Relaxed structures: ZnGeN2

Biaxial strain was applied to ZnGeN2 in the (001) plane. Positive strain is tensile. The atoms and the rest of the lattice relaxed, so that the only stress is the imposed one.

ZnGeN2 (Pna21), +3% biaxial strain in the (001) plane, relaxed in PBEsol (Quantum ESPRESSO) (doubtful):
{"group": "Pna2_1", "cell": {"a": 5.607, "b": 6.601, "c": 5.109}, "sites": [["Ge", "4a", 0.0763, 0.1264, 0.9977], ["N", "4a", 0.0658, 0.1098, 0.3639], ["N", "4a", 0.0993, 0.641, 0.3942], ["Zn", "4a", 0.0847, 0.6236, 0.9952]]}

ZnGeN2 (Pna21), +3% biaxial strain in the (001) plane, other dimensions held, relaxed in PBEsol (Quantum ESPRESSO) (doubtful):
{"group": "Pna2_1", "cell": {"a": 5.607, "b": 6.601, "c": 5.187}, "sites": [["Ge", "4a", 0.076, 0.1261, 0.9987], ["N", "4a", 0.0656, 0.1097, 0.3617], ["N", "4a", 0.0994, 0.641, 0.3936], ["Zn", "4a", 0.0851, 0.6242, 0.997]]}
